Relaxed structures: NbMo3

In NbMo3, a fraction x of the Mo atoms was replaced by W. Every composition used one cell of 8 atoms with 6 of these sites, and the atoms and the lattice relaxed.

NbMo3 (Immm), relaxed in OFR2 (VASP):
{"group": "Immm", "cell": {"a": 3.17, "b": 4.48, "c": 17.941}, "sites": [["Mo", "2b", 0, 0.5, 0.5], ["Mo", "2d", 0, 0.5, 0], ["Mo", "4i", 0, 0, 0.3746], ["Mo", "4j", 0, 0.5, 0.2483], ["Nb", "4i", 0, 0, 0.1246]]}

NbMo3 (Immm), relaxed in r2SCAN+SOC (our DFT code):
{"group": "Immm", "cell": {"a": 3.185, "b": 4.502, "c": 18.027}, "sites": [["Mo", "2b", 0, 0.5, 0.5], ["Mo", "2d", 0, 0.5, 0], ["Mo", "4i", 0, 0, 0.3745], ["Mo", "4j", 0, 0.5, 0.2482], ["Nb", "4i", 0, 0, 0.1245]]}

Nb2Mo5W (Immm), relaxed in PBEsol (our DFT code):
{"group": "Immm", "cell": {"a": 3.164, "b": 4.47, "c": 17.935}, "sites": [["Mo", "2d", 0, 0.5, 0], ["Mo", "4i", 0, 0, 0.3745], ["Mo", "4j", 0, 0.5, 0.2484], ["Nb", "4i", 0, 0, 0.1253], ["W", "2b", 0, 0.5, 0.5]]}

Nb2Mo5W (Immm), relaxed in OFR2 (VASP):
{"group": "Immm", "cell": {"a": 3.171, "b": 4.48, "c": 17.98}, "sites": [["Mo", "2d", 0, 0.5, 0], ["Mo", "4i", 0, 0, 0.3746], ["Mo", "4j", 0, 0.5, 0.2483], ["Nb", "4i", 0, 0, 0.1253], ["W", "2b", 0, 0.5, 0.5]]}

Nb2Mo5W (Immm), relaxed in HSE06 (our DFT code):
{"group": "Immm", "cell": {"a": 3.17, "b": 4.468, "c": 18.04}, "sites": [["Mo", "2d", 0, 0.5, 0], ["Mo", "4i", 0, 0, 0.3743], ["Mo", "4j", 0, 0.5, 0.2479], ["Nb", "4i", 0, 0, 0.1254], ["W", "2b", 0, 0.5, 0.5]]}

NbMoW2 (Imm2), relaxed in r2SCAN (our DFT code):
{"group": "Imm2", "cell": {"a": 3.192, "b": 4.52, "c": 18.048}, "sites": [["Mo", "2b", 0, 0.5, 0.0001], ["Mo", "2b", 0, 0.5, 0.7514], ["Nb", "2a", 0, 0, 0.1252], ["Nb", "2a", 0, 0, 0.8754], ["W", "2a", 0, 0, 0.3745], ["W", "2a", 0, 0, 0.625], ["W", "2b", 0, 0.5, 0.2484], ["W", "2b", 0, 0.5, 0.5001]]}

NbMoW2 (Imm2), relaxed in PBEsol (our DFT code):
{"group": "Imm2", "cell": {"a": 3.172, "b": 4.492, "c": 17.938}, "sites": [["Mo", "2b", 0, 0.5, 0.0001], ["Mo", "2b", 0, 0.5, 0.7512], ["Nb", "2a", 0, 0, 0.1253], ["Nb", "2a", 0, 0, 0.8753], ["W", "2a", 0, 0, 0.3746], ["W", "2a", 0, 0, 0.625], ["W", "2b", 0, 0.5, 0.2486], ["W", "2b", 0, 0.5, 0.5]]}

NbMoW2 (Imm2), relaxed in OFR2 (VASP):
{"group": "Imm2", "cell": {"a": 3.179, "b": 4.501, "c": 17.976}, "sites": [["Mo", "2b", 0, 0.5, 0], ["Mo", "2b", 0, 0.5, 0.7512], ["Nb", "2a", 0, 0, 0.1252], ["Nb", "2a", 0, 0, 0.8754], ["W", "2a", 0, 0, 0.3746], ["W", "2a", 0, 0, 0.625], ["W", "2b", 0, 0.5, 0.2485], ["W", "2b", 0, 0.5, 0.5001]]}

NbMoW2 (Imm2), relaxed in r2SCAN+SOC (our DFT code):
{"group": "Imm2", "cell": {"a": 3.192, "b": 4.521, "c": 18.048}, "sites": [["Mo", "2b", 0, 0.5, 0], ["Mo", "2b", 0, 0.5, 0.7514], ["Nb", "2a", 0, 0, 0.1253], ["Nb", "2a", 0, 0, 0.8754], ["W", "2a", 0, 0, 0.3745], ["W", "2a", 0, 0, 0.6249], ["W", "2b", 0, 0.5, 0.2484], ["W", "2b", 0, 0.5, 0.5001]]}

NbMoW2 (Imm2), relaxed in HSE06 (our DFT code):
{"group": "Imm2", "cell": {"a": 3.181, "b": 4.506, "c": 17.986}, "sites": [["Mo", "2b", 0, 0.5, 0.0001], ["Mo", "2b", 0, 0.5, 0.7514], ["Nb", "2a", 0, 0, 0.1254], ["Nb", "2a", 0, 0, 0.8755], ["W", "2a", 0, 0, 0.3744], ["W", "2a", 0, 0, 0.6248], ["W", "2b", 0, 0.5, 0.2483], ["W", "2b", 0, 0.5, 0.5001]]}

Nb2MoW5 (Immm), relaxed in PBEsol (our DFT code):
{"group": "Immm", "cell": {"a": 3.175, "b": 4.493, "c": 17.97}, "sites": [["Mo", "2d", 0, 0.5, 0], ["Nb", "4i", 0, 0, 0.1246], ["W", "2b", 0, 0.5, 0.5], ["W", "4i", 0, 0, 0.375], ["W", "4j", 0, 0.5, 0.2487]]}

Nb2MoW5 (Immm), relaxed in OFR2 (VASP):
{"group": "Immm", "cell": {"a": 3.181, "b": 4.5, "c": 18.005}, "sites": [["Mo", "2d", 0, 0.5, 0], ["Nb", "4i", 0, 0, 0.1246], ["W", "2b", 0, 0.5, 0.5], ["W", "4i", 0, 0, 0.375], ["W", "4j", 0, 0.5, 0.2486]]}

Nb2MoW5 (Immm), relaxed in HSE06 (our DFT code):
{"group": "Immm", "cell": {"a": 3.185, "b": 4.506, "c": 18.02}, "sites": [["Mo", "2d", 0, 0.5, 0], ["Nb", "4i", 0, 0, 0.1246], ["W", "2b", 0, 0.5, 0.5], ["W", "4i", 0, 0, 0.3751], ["W", "4j", 0, 0.5, 0.2484]]}

NbW3 (Immm), relaxed in PBEsol (our DFT code):
{"group": "Immm", "cell": {"a": 3.177, "b": 4.496, "c": 17.994}, "sites": [["Nb", "4i", 0, 0, 0.1246], ["W", "2b", 0, 0.5, 0.5], ["W", "2d", 0, 0.5, 0], ["W", "4i", 0, 0, 0.3747], ["W", "4j", 0, 0.5, 0.2487]]}

NbW3 (Immm), relaxed in OFR2 (VASP):
{"group": "Immm", "cell": {"a": 3.182, "b": 4.503, "c": 18.026}, "sites": [["Nb", "4i", 0, 0, 0.1246], ["W", "2b", 0, 0.5, 0.5], ["W", "2d", 0, 0.5, 0], ["W", "4i", 0, 0, 0.3746], ["W", "4j", 0, 0.5, 0.2486]]}

NbW3 (Immm), relaxed in r2SCAN+SOC (our DFT code):
{"group": "Immm", "cell": {"a": 3.195, "b": 4.523, "c": 18.098}, "sites": [["Nb", "4i", 0, 0, 0.1246], ["W", "2b", 0, 0.5, 0.5], ["W", "2d", 0, 0.5, 0], ["W", "4i", 0, 0, 0.3746], ["W", "4j", 0, 0.5, 0.2485]]}

NbW3 (Immm), relaxed in HSE06 (our DFT code):
{"group": "Immm", "cell": {"a": 3.189, "b": 4.507, "c": 18.05}, "sites": [["Nb", "4i", 0, 0, 0.1245], ["W", "2b", 0, 0.5, 0.5], ["W", "2d", 0, 0.5, 0], ["W", "4i", 0, 0, 0.3745], ["W", "4j", 0, 0.5, 0.2484]]}
